Relaxed structures: MgMn2SnO6

In MgMn2SnO6, one O atom in 24 (site 1 of 2) was replaced by H, F or S. All runs used one cell of 40 atoms, in which the atoms and the lattice relaxed.

MgMn2SnO6 (R3), spin-polarized, relaxed in HSE06:
{"group": "R3", "cell": {"a": 5.152, "c": 14.069}, "sites": [["Mg", "3a", 0, 0, 0.0004], ["Mn", "3a", 0, 0, 0.2804], ["Mn", "3a", 0, 0, 0.7973], ["O", "9b", 0, 0.6355, 0.0625], ["O", "9b", 0.0511, 0.3748, 0.5525], ["Sn", "3a", 0, 0, 0.4882]]}

H substituting for O (site 1 of 2) in MgMn2SnO6 (R3), 1 in 24, spin-polarized, relaxed in HSE06:
40
Lattice="5.1924 -2.9743 4.6944 -5.1937 -2.9682 4.6997 0.0059 -5.9245 -4.6855" pbc="T T T"
O -0.791 -7.626 -1.604
O 1.997 -5.743 -1.561
O -1.111 -4.41 -1.597
Mn 0.034 -5.933 -0.758
Mg -2.573 -4.453 0.015
Mg 2.486 -4.457 0.091
O -4.446 -7.265 0.822
O -1.847 -8.932 0.879
O 3.27 -8.899 0.876
O 0.944 -7.283 0.899
O -1.602 -6.067 0.89
O 3.503 -6.026 0.906
O 0.668 -4.451 0.899
O -1.652 -2.821 0.886
O 0.943 -1.613 0.89
Mn -2.635 -7.433 1.758
Mn 2.593 -7.4 1.845
Mn -0.015 -2.955 1.849
Sn -0.003 -5.945 2.204
O -0.784 -10.604 3.068
O 1.876 -8.713 3.1
O -3.345 -6.181 3.094
O 1.829 -6.144 3.084
O -0.709 -4.263 3.097
O 4.496 -4.275 3.091
O -3.711 -2.918 3.079
O 1.482 -2.921 3.082
H -0.793 -7.241 3.229
Mn -2.6 -4.44 3.934
Mn 2.599 -4.444 3.94
Mn 0.024 -8.952 4.003
Mg 0.004 -2.988 4.698
Mg 5.145 -2.994 4.689
O 0.711 -7.433 5.579
O -1.654 -5.84 5.564
O 0.943 -4.609 5.568
Mn 0.001 -5.947 6.525
Sn 0.004 -8.922 6.894
Sn -2.591 -4.466 6.864
Sn 2.585 -4.453 6.87

H substituting for O (site 1 of 2) in MgMn2SnO6 (R3), 1 in 24, spin-polarized, relaxed in PBEsol:
40
Lattice="5.1864 -2.9704 4.6374 -5.1813 -2.9606 4.6379 0.0059 -5.9149 -4.6274" pbc="T T T"
O -0.727 -7.515 -1.572
O -1.07 -4.511 -1.561
O 1.898 -5.707 -1.524
Mn 0.014 -5.919 -0.621
Mg 2.488 -4.443 0.098
O -1.852 -8.921 0.85
O 3.237 -8.949 0.781
O -4.402 -7.264 0.823
O 0.901 -7.198 0.789
O -1.597 -6.064 0.833
O 3.607 -6.01 0.776
O 0.617 -4.492 0.81
O -1.683 -2.76 0.797
O 1.021 -1.612 0.807
Mn -2.622 -7.405 1.731
Mn 2.587 -7.39 1.75
Mn -0.013 -2.941 1.774
Sn -0.012 -5.927 2.256
O 1.897 -6.026 3.045
O -0.702 -10.493 3.066
O 1.742 -8.698 3.078
O -3.281 -6.092 3.076
O 4.378 -4.264 3.062
O -0.817 -4.229 3.074
O -3.633 -3.032 3.072
O 1.534 -3.02 3.058
H -0.776 -7.336 3.171
Mn -2.581 -4.435 4.024
Mn 2.592 -4.445 4.021
Mn 0.026 -8.934 4.071
Mg 2.605 -7.413 4.628
Mg 0.011 -2.971 4.626
Mg 5.156 -3.009 4.62
O 0.688 -7.496 5.422
O -1.687 -5.746 5.405
O 1.009 -4.602 5.426
Mn 0.011 -5.94 6.386
Sn 0.007 -8.912 6.888
Sn -2.571 -4.451 6.87
Sn 2.581 -4.45 6.87

H substituting for O (site 1 of 2) in MgMn2SnO6 (R3), 1 in 24, spin-polarized, relaxed in r2SCAN:
40
Lattice="5.1936 -2.9739 4.6736 -5.1892 -2.9661 4.6737 0.0045 -5.9272 -4.6654" pbc="T T T"
O -0.763 -7.581 -1.592
O -1.093 -4.459 -1.582
O 1.954 -5.739 -1.541
Mn 0.025 -5.931 -0.687
Mg -2.58 -4.452 -0.004
Mg 2.49 -4.455 0.085
O 3.261 -8.933 0.828
O -4.433 -7.276 0.822
O 0.921 -7.252 0.847
O 3.552 -6.021 0.846
O -1.672 -2.794 0.839
O 0.984 -1.609 0.847
O -1.845 -8.942 0.858
O -1.597 -6.063 0.859
O 0.651 -4.478 0.854
Mn -2.63 -7.427 1.739
Mn 2.593 -7.401 1.802
Mn -0.013 -2.953 1.813
Sn -0.007 -5.941 2.227
O -0.747 -10.563 3.066
O 1.817 -8.713 3.09
O -3.319 -6.142 3.089
O 1.859 -6.09 3.07
O -0.762 -4.255 3.088
O 4.439 -4.279 3.085
O -3.674 -2.974 3.077
O 1.512 -2.971 3.077
H -0.782 -7.282 3.203
Mn 0.018 -8.946 4.041
Mn -2.593 -4.444 3.994
Mn 2.597 -4.449 4.001
Mg 0.01 -2.981 4.661
Mg 5.155 -3.001 4.656
O 0.705 -7.471 5.51
O -1.672 -5.801 5.491
O 0.982 -4.603 5.501
Mn 0.007 -5.948 6.465
Sn 0.008 -8.924 6.896
Sn -2.582 -4.463 6.873
Sn 2.587 -4.454 6.879

F substituting for O (site 1 of 2) in MgMn2SnO6 (R3), 1 in 24, spin-polarized, relaxed in HSE06:
40
Lattice="5.205 -2.9955 4.7343 -5.1787 -2.9909 4.708 -0.0091 -5.9389 -4.6905" pbc="T T T"
O -0.8 -7.657 -1.601
O 1.959 -5.776 -1.563
O -1.133 -4.405 -1.586
Mn 0.023 -5.943 -0.807
Mg -2.574 -4.471 0.035
Mg 2.568 -4.47 0.04
O -4.455 -7.321 0.849
O -1.855 -8.973 0.883
O 3.269 -8.936 0.922
O -1.568 -6.088 0.916
O 0.721 -4.42 0.866
O -1.639 -2.832 0.888
O 0.943 -1.611 0.903
O 0.939 -7.336 0.957
O 3.484 -6.063 0.965
Mn -2.636 -7.471 1.766
Mn 2.596 -7.443 1.896
Mn 0.003 -2.95 1.852
Sn 0.06 -5.891 2.135
O -0.786 -10.665 3.107
O -3.354 -6.205 3.086
O 1.795 -6.186 3.127
O -0.692 -4.29 3.096
O 4.493 -4.294 3.134
O -3.703 -2.931 3.09
O 1.486 -2.931 3.1
O 1.916 -8.767 3.156
F -0.902 -7.32 3.35
Mn -2.593 -4.471 3.935
Mn 2.594 -4.467 3.964
Mn 0.087 -9.067 4.054
Mg 0.014 -3.01 4.722
Mg 5.149 -3.027 4.73
O -1.631 -5.863 5.61
O 0.961 -4.637 5.609
O 0.745 -7.481 5.65
Mn 0.019 -5.987 6.571
Sn 0.012 -8.964 6.94
Sn -2.566 -4.495 6.886
Sn 2.604 -4.493 6.906

F substituting for O (site 1 of 2) in MgMn2SnO6 (R3), 1 in 24, spin-polarized, relaxed in PBEsol:
40
Lattice="5.1948 -3.0081 4.6876 -5.155 -2.9877 4.6567 -0.0023 -5.9317 -4.6314" pbc="T T T"
O -0.733 -7.568 -1.562
O -1.092 -4.507 -1.554
O 1.872 -5.747 -1.534
Mn 0.027 -5.945 -0.663
Mg -2.57 -4.469 0.018
Mg 2.575 -4.464 0.048
O -4.395 -7.313 0.84
O 3.606 -6.064 0.844
O 0.683 -4.463 0.782
O -1.662 -2.784 0.814
O 1.022 -1.617 0.814
O -1.849 -8.978 0.854
O 3.243 -9.004 0.85
O 0.915 -7.262 0.864
O -1.548 -6.092 0.867
Mn -2.616 -7.453 1.733
Mn 2.595 -7.453 1.819
Mn 0.005 -2.94 1.784
Sn 0.066 -5.869 2.18
O -0.687 -10.555 3.134
O -3.275 -6.126 3.082
O 1.862 -6.097 3.106
O -0.788 -4.277 3.092
O 4.361 -4.299 3.125
O -3.63 -3.049 3.077
O 1.536 -3.026 3.085
O 1.768 -8.785 3.165
F -0.88 -7.403 3.296
Mn -2.567 -4.473 4.038
Mn 2.585 -4.479 4.066
Mn 0.085 -9.06 4.18
Mg 5.153 -3.059 4.662
Mg 0.029 -3.002 4.657
O 0.728 -7.589 5.512
O -1.646 -5.785 5.471
O 1.034 -4.644 5.468
Mn 0.036 -5.999 6.443
Sn -2.53 -4.495 6.901
Sn 2.596 -4.509 6.92
Sn 0.023 -8.969 6.976

F substituting for O (site 1 of 2) in MgMn2SnO6 (R3), 1 in 24, spin-polarized, relaxed in r2SCAN:
40
Lattice="5.2048 -3.0004 4.7158 -5.1725 -2.9899 4.6868 -0.007 -5.9406 -4.6694" pbc="T T T"
O -0.772 -7.62 -1.586
O -1.117 -4.453 -1.571
O 1.928 -5.772 -1.542
Mn 0.027 -5.945 -0.734
Mg -2.578 -4.472 0.019
Mg 2.575 -4.471 0.034
O -4.442 -7.332 0.849
O 0.709 -4.444 0.826
O -1.655 -2.81 0.848
O -1.85 -8.984 0.863
O 3.261 -8.975 0.881
O 0.921 -7.309 0.913
O -1.557 -6.081 0.887
O 3.536 -6.066 0.908
O 0.982 -1.61 0.862
Mn -2.627 -7.464 1.745
Mn 0.005 -2.948 1.821
Mn 2.597 -7.45 1.86
Sn 0.06 -5.884 2.156
O -0.741 -10.624 3.112
O -3.325 -6.168 3.085
O 1.823 -6.144 3.121
O -0.736 -4.286 3.095
O 4.435 -4.302 3.13
O -3.668 -2.989 3.086
O 1.515 -2.976 3.098
O 1.851 -8.775 3.151
F -0.898 -7.346 3.33
Mn -2.582 -4.478 4
Mn 2.593 -4.474 4.029
Mn 0.079 -9.061 4.115
Mg 0.022 -3.006 4.689
Mg 5.157 -3.04 4.695
O -1.646 -5.827 5.541
O 0.999 -4.639 5.543
O 0.733 -7.532 5.581
Mn 0.026 -5.995 6.515
Sn -2.552 -4.495 6.898
Sn 2.604 -4.5 6.918
Sn 0.016 -8.972 6.953

S substituting for O (site 1 of 2) in MgMn2SnO6 (R3), 1 in 24, spin-polarized, relaxed in PBEsol:
40
Lattice="5.1842 -3.0654 4.7061 -5.2195 -3.0755 4.7392 0.0102 -5.9214 -4.583" pbc="T T T"
O -1.041 -4.544 -1.497
O -0.743 -7.575 -1.446
O 1.673 -5.805 -1.44
Mn -0.015 -5.977 -0.528
Mg -0.007 -8.958 0.145
Mg -2.58 -4.477 0.061
Mg 2.525 -4.52 0.19
O -1.499 -6.07 0.809
O -1.993 -9.11 0.878
O 3.259 -9.112 0.921
O -4.402 -7.419 0.937
O 0.958 -7.248 0.88
O 0.669 -4.481 0.859
O -1.668 -2.832 0.897
O 0.982 -1.654 0.85
O 3.58 -6.175 0.977
Mn -2.672 -7.476 1.755
Mn 2.603 -7.533 1.893
Mn -0.008 -2.947 1.856
Sn 0.103 -5.859 2.28
Sn 5.141 -6.023 2.401
O -3.685 -3.129 3.109
O 1.523 -3.052 3.112
O 1.81 -8.86 3.233
S -0.986 -7.709 3.228
O -3.361 -6.145 3.161
O 1.924 -6.106 3.204
O 4.286 -4.369 3.207
O -0.813 -4.264 3.153
O -0.746 -10.674 3.301
Mn -2.615 -4.568 4.115
Mn 2.565 -4.51 4.15
Mn 0.131 -9.253 4.322
Mg 5.143 -3.161 4.678
O 1.044 -4.683 5.483
O 0.675 -7.79 5.601
O -1.74 -5.867 5.586
Mn -0.036 -6.106 6.499
Sn -2.634 -4.565 7.02
Sn 2.562 -4.631 6.981

S substituting for O (site 1 of 2) in MgMn2SnO6 (R3), 1 in 24, spin-polarized, relaxed in r2SCAN:
40
Lattice="5.1599 -3.0595 4.7058 -5.2332 -3.0769 4.7762 0.0224 -5.9794 -4.6414" pbc="T T T"
O -0.781 -7.684 -1.496
O -0.995 -4.574 -1.521
O 1.663 -5.877 -1.449
Mn -0.016 -6.03 -0.562
Mg -0.024 -9.006 0.102
Mg 2.51 -4.529 0.164
O 3.275 -9.242 0.814
O 0.891 -7.264 0.85
O -1.468 -6.051 0.77
O -1.996 -9.146 0.898
O -4.42 -7.487 0.901
O 0.716 -4.44 0.928
O -1.668 -2.899 0.936
O 0.94 -1.648 0.894
O 3.523 -6.192 0.982
Mn -2.689 -7.53 1.749
Mn 2.602 -7.587 1.841
Mn -0.017 -2.96 1.89
Sn 5.121 -6.053 2.336
Sn 0.108 -5.873 2.25
Sn -2.652 -10.529 2.404
O 1.844 -8.903 3.147
O -3.396 -6.221 3.14
O -3.724 -3.098 3.091
O 1.492 -2.994 3.138
O 1.881 -6.092 3.249
O 4.299 -4.408 3.181
O -0.777 -4.285 3.157
O -0.804 -10.704 3.305
S -1.001 -7.679 3.269
Mn -2.625 -4.584 4.091
Mn 2.55 -4.527 4.134
Mn 0.121 -9.306 4.282
Mg 5.121 -3.17 4.648
Mg 2.593 -7.561 4.723
O 1.006 -4.66 5.502
O 0.679 -7.881 5.579
O -1.771 -5.887 5.654
Mn -0.074 -6.109 6.515
Sn 2.531 -4.631 6.952
